Relaxed structures: Hf5TiN6

One point defect at a time was put into Hf5TiN6: Ti vacancy; Ti-on-Hf antisite (site 1 of 3). The perfect cell has 48 atoms. Its lattice was held, and the atoms relaxed.

A neutral Ti vacancy in Hf5TiN6 (P-6m2), 48-atom cell, relaxed in r2SCAN:
{"group": "P-6m2", "cell": {"a": 6.225, "c": 16.143}, "sites": [["Hf", "1c", "1/3", "2/3", 0], ["Hf", "2h", "1/3", "2/3", 0.3346], ["Hf", "2i", "2/3", "1/3", 0.1696], ["Hf", "3j", 0.3339, 0.167, 0], ["Hf", "6n", 0.1665, 0.333, 0.1701], ["Hf", "6n", 0.3379, 0.169, 0.3422], ["N", "2g", 0, 0, 0.0844], ["N", "2g", 0, 0, 0.2535], ["N", "2g", 0, 0, 0.4219], ["N", "6n", 0.0004, 0.5002, 0.0842], ["N", "6n", 0.0192, 0.5096, 0.4181], ["N", "6n", 0.5018, 0.0036, 0.2523], ["Ti", "3k", 0.1767, 0.3534, 0.5]]}

A neutral Ti vacancy in Hf5TiN6 (P-6m2), 48-atom cell, relaxed in PBEsol:
{"group": "P-6m2", "cell": {"a": 6.193, "c": 16.025}, "sites": [["Hf", "1c", "1/3", "2/3", 0], ["Hf", "2h", "1/3", "2/3", 0.3353], ["Hf", "2i", "2/3", "1/3", 0.1698], ["Hf", "3j", 0.3336, 0.1668, 0], ["Hf", "6n", 0.1665, 0.333, 0.1702], ["Hf", "6n", 0.3372, 0.1686, 0.3425], ["N", "2g", 0, 0, 0.0847], ["N", "2g", 0, 0, 0.254], ["N", "2g", 0, 0, 0.4228], ["N", "6n", 0.0003, 0.5002, 0.0843], ["N", "6n", 0.0178, 0.5089, 0.4189], ["N", "6n", 0.5019, 0.0037, 0.2527], ["Ti", "3k", 0.1751, 0.3502, 0.5]]}

A neutral Ti-on-Hf antisite (site 1 of 3) in Hf5TiN6 (P-6m2), 48-atom cell, relaxed in r2SCAN:
{"group": "P-6m2", "cell": {"a": 6.225, "c": 16.143}, "sites": [["Hf", "2g", 0, 0, 0.3378], ["Hf", "2h", "1/3", "2/3", 0.1685], ["Hf", "3j", 0.0013, 0.5007, 0], ["Hf", "6n", 0.3323, 0.1662, 0.1679], ["Hf", "6n", 0.5001, 0.0001, 0.3377], ["N", "2i", "2/3", "1/3", 0.0836], ["N", "2i", "2/3", "1/3", 0.2524], ["N", "2i", "2/3", "1/3", 0.421], ["N", "6n", 0.1651, 0.3301, 0.0833], ["N", "6n", 0.1666, 0.3333, 0.421], ["N", "6n", 0.1668, 0.3336, 0.2525], ["Ti", "1a", 0, 0, 0], ["Ti", "1d", "1/3", "2/3", 0.5], ["Ti", "3k", 0.3335, 0.1668, 0.5]]}

A neutral Ti-on-Hf antisite (site 1 of 3) in Hf5TiN6 (P-6m2), 48-atom cell, relaxed in PBEsol:
{"group": "P-6m2", "cell": {"a": 6.193, "c": 16.025}, "sites": [["Hf", "2g", 0, 0, 0.338], ["Hf", "2h", "1/3", "2/3", 0.1684], ["Hf", "3j", 0.001, 0.5005, 0], ["Hf", "6n", 0.3323, 0.1662, 0.168], ["Hf", "6n", 0.5001, 0.0001, 0.3379], ["N", "2i", "2/3", "1/3", 0.0837], ["N", "2i", "2/3", "1/3", 0.2526], ["N", "2i", "2/3", "1/3", 0.4215], ["N", "6n", 0.1647, 0.3293, 0.0831], ["N", "6n", 0.1666, 0.3333, 0.4215], ["N", "6n", 0.1669, 0.3337, 0.2526], ["Ti", "1a", 0, 0, 0], ["Ti", "1d", "1/3", "2/3", 0.5], ["Ti", "3k", 0.3335, 0.1667, 0.5]]}
